Relaxed structures: La2MnFeO6

In La2MnFeO6, every La atom was replaced by Sc, Y or Gd. Each began in the structure of La2MnFeO6, and the atoms and the lattice relaxed within its symmetry.

La2MnFeO6 (Fm-3m), spin-polarized, unstable to distortion according to a learned potential, relaxed in PBE (VASP):
{"group": "Fm-3m", "cell": {"a": 7.78}, "sites": [["Fe", "4a", 0, 0, 0], ["La", "8c", 0.25, 0.25, 0.25], ["Mn", "4b", 0, 0, 0.5], ["O", "24e", 0, 0, 0.2546]]}

Y2MnFeO6 (Fm-3m), held on the lattice of La2MnFeO6, spin-polarized, relaxed in PBE (VASP):
{"group": "Fm-3m", "cell": {"a": 7.78}, "sites": [["Fe", "4a", 0, 0, 0], ["Mn", "4b", 0, 0, 0.5], ["O", "24e", 0, 0, 0.2546], ["Y", "8c", 0.25, 0.25, 0.25]]}
